Crystal record: Ca2AsVO6 (I4/m)

Ca2AsVO6 was derived from Ca2SbVO6 (I4/m; itself made from SrTiO3 by substitution) by replacing Sb by As.

Method
PBE: plane-wave DFT (VASP), gave the structure
PET-OMat-S: machine-learned potential, relaxed for itself

Computing times, on virtual CPUs of a shared server
Method | k-points | One run
PBE (VASP) | 8×8×8 | 2.6 min on 6 CPUs
PET-OMat-S | n/a | under 1 s on 1 CPU
One run is the wall time to compute the 10-atom cell from scratch, at fixed geometry with those k-points, plus any analysis of its bands, orbitals and charges, which differs between methods.

A machine-learned potential finds that this structure, once disturbed, distorts and gains at least 24 meV per atom. The density of states is a broadened average over interpolated bands, and can be 20% or more from the value at the Fermi level itself. PBE often misses the gap of magnetic compounds like this one. The spins were started parallel, and another order may lie lower.

Structure
data_Ca2AsVO6
_symmetry_space_group_name_H-M 'I4/m'
_symmetry_Int_Tables_number 87
_cell_length_a 5.349
_cell_length_b 5.349
_cell_length_c 7.734
_cell_angle_alpha 90
_cell_angle_beta 90
_cell_angle_gamma 90
loop_
_atom_site_label
_atom_site_fract_x
_atom_site_fract_y
_atom_site_fract_z
O1 0.1815 0.2975 0
O2 0 0 0.2438
Ca1 0 0.5 0.25
V1 0 0 0.5
As1 0 0 0

Stability
At 0 K, PET-OMat-S finds it unstable, with imaginary vibration at the zone centre (down to 121i cm⁻¹).

Properties
Formation energy (eV/atom): PBE gives −2.260
Spin moment per atom (μB): PBE gives 0.20
Volume per atom (Å³): PBE gives 11.06, PET-OMat-S gives 11.20
Density of states at E_F (states/eV per atom): PBE gives 0.41

It has no band gap in PBE, and the states at the Fermi level are mainly V d.